Tetragonal Ti8AsP3Sb4 from first principles

This crystal was modelled from Sc2AsSb (P4/mmm) by replacing 75% of the As by P in an ordered pattern, then replacing Sc by Y, then replacing Y by Ti.

We optimised the atoms and lattice with plane-wave r2SCAN in our DFT code, keeping the symmetry. For comparison we relaxed it with the hybrid HSE06 (our DFT code), PBEsol (our DFT code) and the machine-learned potential MACE-MPA-0.

Computing times, on virtual CPUs of a shared AMD EPYC server
Method | k-points | One run
r2SCAN (our DFT code) | 5×5×5 | 61 s on 1 CPU
r2SCAN (VASP) | 5×5×5 | not given
PBEsol (our DFT code) | 5×5×5 | 39 s on 1 CPU
SCAN+rVV10 (VASP) | 5×5×5 | not given
HSE06 (our DFT code) | 5×5×5 | 54 s on 8 CPUs
MACE-MPA-0 | n/a | under 1 s on 1 CPU
One run is the wall time to compute the 16-atom cell from scratch, at fixed geometry with those k-points, plus any analysis of its bands, orbitals and charges, which differs between methods.

A machine-learned potential finds that this structure, once disturbed, distorts and gains at least 72 meV per atom. The formation energy's elemental references include orthorhombic P. HSE06 tends to make a metal's bands too wide and its moments too large, so a GGA is often nearer to measurement. The density of states is a broadened average over interpolated bands, and can be 20% or more from the value at the Fermi level itself.

Tetragonal, I4/mmm (No. 139), with a = 7.536 Å, c = 10.733 Å
Ti 8h (0.268, 0.268, 0), 4e (0, 0, 0.2781), 4d (0, 1/2, 1/4)
P 2b (0, 0, 1/2), 4c (0, 1/2, 0)
As 2a (0, 0, 0)
Sb 8f (1/4, 1/4, 1/4)

Property | Method and value
Formation energy (eV/atom) | r2SCAN gives −0.646, HSE06 gives −0.617, PBEsol gives −0.606, MACE-MPA-0 gives −0.573
Volume per atom (Å³) | r2SCAN gives 19.05, HSE06 gives 18.66, PBEsol gives 18.43, MACE-MPA-0 gives 18.81
Density of states within 0.4 eV of E_F (states/eV per atom) | r2SCAN gives 0.62, HSE06 gives 0.37, PBEsol gives 0.62
Highest phonon at Γ (cm⁻¹) | HSE06 gives 476, PBEsol gives 450, MACE-MPA-0 gives 332

It has no band gap in r2SCAN, and the states at the Fermi level are mainly Ti d. It has none in HSE06 either.

At 0 K, PBEsol finds it unstable, with imaginary vibration at the zone centre (down to 92i cm⁻¹).